Relaxed structures: CdHgSTe

One point defect at a time was put into CdHgSTe: Te vacancy (next to 3 Cd and 1 Hg); Cd-on-Hg antisite (next to 3 S and 1 Te). The perfect cell has 32 atoms. Its lattice was held, and the atoms relaxed.

CdHgSTe (R3m), relaxed in r2SCAN (VASP):
{"group": "R3m", "cell": {"a": 4.414, "c": 43.198}, "sites": [["Cd", "3a", 0, 0, 0.2416], ["Cd", "3a", 0, 0, 0.5004], ["Hg", "3a", 0, 0, 0.758], ["Hg", "3a", 0, 0, 0.9992], ["S", "3a", 0, 0, 0.1829], ["S", "3a", 0, 0, 0.4414], ["Te", "3a", 0, 0, 0.6923], ["Te", "3a", 0, 0, 0.9343]]}

CdHgSTe (R3m), relaxed in PBEsol (Quantum ESPRESSO):
{"group": "R3m", "cell": {"a": 4.372, "c": 42.941}, "sites": [["Cd", "3a", 0, 0, 0.2412], ["Cd", "3a", 0, 0, 0.5003], ["Hg", "3a", 0, 0, 0.7587], ["Hg", "3a", 0, 0, 0.999], ["S", "3a", 0, 0, 0.1826], ["S", "3a", 0, 0, 0.4413], ["Te", "3a", 0, 0, 0.6926], ["Te", "3a", 0, 0, 0.9342]]}

A neutral Te vacancy (next to 3 Cd and 1 Hg) in CdHgSTe (R3m), 32-atom cell, relaxed in r2SCAN (VASP):
{"group": "R3m", "cell": {"a": 8.829, "c": 43.198}, "sites": [["Cd", "3a", 0, 0, 0.242], ["Cd", "3a", 0, 0, 0.4981], ["Cd", "9b", 0.048, 0.524, 0.2419], ["Cd", "9b", 0.1678, 0.3356, 0.8342], ["Hg", "3a", 0, 0, 0.7565], ["Hg", "3a", 0, 0, 0.9401], ["Hg", "9b", 0.0061, 0.5031, 0.7556], ["Hg", "9b", 0.0329, 0.5164, 0.016], ["S", "3a", 0, 0, 0.1837], ["S", "3a", 0, 0, 0.4396], ["S", "9b", 0.0003, 0.5001, 0.1844], ["S", "9b", 0.0009, 0.5005, 0.4424], ["Te", "3a", 0, 0, 0.6923], ["Te", "9b", 0.009, 0.5045, 0.9396], ["Te", "9b", 0.0531, 0.5265, 0.6904]]}

A neutral Te vacancy (next to 3 Cd and 1 Hg) in CdHgSTe (R3m), 32-atom cell, relaxed in PBEsol (Quantum ESPRESSO):
{"group": "R3m", "cell": {"a": 8.744, "c": 42.941}, "sites": [["Cd", "3a", 0, 0, 0.7417], ["Cd", "3a", 0, 0, 0.9987], ["Cd", "9b", 0.0441, 0.522, 0.7423], ["Cd", "9b", 0.1676, 0.3352, 0.3341], ["Hg", "3a", 0, 0, 0.2579], ["Hg", "3a", 0, 0, 0.4424], ["Hg", "9b", 0.0035, 0.5018, 0.2559], ["Hg", "9b", 0.0301, 0.5151, 0.5131], ["S", "3a", 0, 0, 0.6837], ["S", "3a", 0, 0, 0.94], ["S", "9b", 0.0006, 0.5003, 0.9423], ["S", "9b", 0.1668, 0.3335, 0.0181], ["Te", "3a", 0, 0, 0.193], ["Te", "9b", 0.0102, 0.5051, 0.4401], ["Te", "9b", 0.0563, 0.5282, 0.1903]]}

A neutral Cd-on-Hg antisite (next to 3 S and 1 Te) in CdHgSTe (R3m), 32-atom cell, relaxed in r2SCAN (VASP):
{"group": "R3m", "cell": {"a": 8.829, "c": 43.198}, "sites": [["Cd", "3a", 0, 0, 0.2418], ["Cd", "3a", 0, 0, 0.5005], ["Cd", "3a", 0, 0, 0.7593], ["Cd", "9b", 0.1668, 0.3335, 0.5749], ["Cd", "9b", 0.167, 0.334, 0.8337], ["Hg", "3a", 0, 0, 0.9992], ["Hg", "9b", 0.1669, 0.3338, 0.0909], ["Hg", "9b", 0.1681, 0.3362, 0.3325], ["S", "3a", 0, 0, 0.183], ["S", "3a", 0, 0, 0.4415], ["S", "9b", 0.0018, 0.5009, 0.4414], ["S", "9b", 0.1667, 0.3335, 0.5161], ["Te", "3a", 0, 0, 0.6931], ["Te", "3a", 0, 0, 0.9343], ["Te", "9b", 0.1669, 0.3337, 0.2676], ["Te", "9b", 0.167, 0.334, 0.0254]]}

A neutral Cd-on-Hg antisite (next to 3 S and 1 Te) in CdHgSTe (R3m), 32-atom cell, relaxed in PBEsol (Quantum ESPRESSO):
{"group": "R3m", "cell": {"a": 8.744, "c": 42.941}, "sites": [["Cd", "3a", 0, 0, 0.0003], ["Cd", "3a", 0, 0, 0.2593], ["Cd", "3a", 0, 0, 0.7413], ["Cd", "9b", 0.0002, 0.5001, 0.7411], ["Cd", "9b", 0.1668, 0.3337, 0.3336], ["Hg", "3a", 0, 0, 0.4989], ["Hg", "9b", 0.1668, 0.3336, 0.5918], ["Hg", "9b", 0.1672, 0.3345, 0.8324], ["S", "3a", 0, 0, 0.6827], ["S", "3a", 0, 0, 0.9413], ["S", "9b", 0.0016, 0.5008, 0.9412], ["S", "9b", 0.1667, 0.3333, 0.0159], ["Te", "3a", 0, 0, 0.1931], ["Te", "3a", 0, 0, 0.4341], ["Te", "9b", 0.0001, 0.5, 0.1925], ["Te", "9b", 0.1668, 0.3335, 0.7676]]}
